Relaxed structures: MoPAs

Films of MoPAs with (010) faces were cut to different thicknesses. Each has the bulk's composition, and bare surfaces. Indices refer to the conventional cell of the ordered crystal (Cmc21). The in-plane lattice was held at the bulk's, and all atoms relaxed.

MoPAs (Cmc21), relaxed in PBE (VASP):
{"group": "Cmc2_1", "cell": {"a": 3.205, "b": 11.559, "c": 5.176}, "sites": [["As", "4a", 0, 0.2022, 0.2005], ["Mo", "4a", 0, 0.412, 0.0081], ["P", "4a", 0, 0.0649, 0.8744]]}

The (010) surface of MoPAs (Cmc21), 5.8 Å film, relaxed in PBE (VASP):
6
Lattice="5.1757 0 0 0 3.2046 0 0 0 17.6744" pbc="T T F"
As 1.432 1.602 6.428
Mo 0.036 0 7.952
P 3.278 1.602 7.973
Mo 2.624 0 9.722
P 0.69 1.602 9.701
As 4.02 1.602 11.246

The (010) surface of MoPAs (Cmc21), 11.6 Å film, relaxed in PBE (VASP):
12
Lattice="5.1757 0 0 0 3.2046 0 0 0 23.454" pbc="T T F"
As 1.455 1.602 6.44
Mo 0.003 0 7.909
P 3.245 1.602 8.044
P 0.667 1.602 9.621
Mo 2.564 0 9.835
As 4.147 1.602 11.18
As 1.559 0 12.274
Mo 5.152 1.602 13.619
P 3.255 0 13.833
P 0.657 0 15.41
Mo 2.591 1.602 15.545
As 4.042 0 17.014

The (010) surface of MoPAs (Cmc21), 17.3 Å film, relaxed in PBE (VASP):
18
Lattice="5.1757 0 0 0 3.2046 0 0 0 29.2337" pbc="T T F"
As 1.444 1.602 6.439
Mo 5.17 0 7.91
P 3.236 1.602 8.042
P 0.659 1.602 9.624
Mo 2.556 0 9.837
As 4.135 1.602 11.178
As 1.571 0 12.279
Mo 5.15 1.602 13.6
P 3.255 0 13.868
P 0.667 0 15.366
Mo 2.562 1.602 15.634
As 4.159 0 16.955
As 1.547 1.602 18.055
Mo 5.144 0 19.397
P 3.247 1.602 19.61
P 0.649 1.602 21.192
Mo 2.582 0 21.324
As 4.032 1.602 22.795
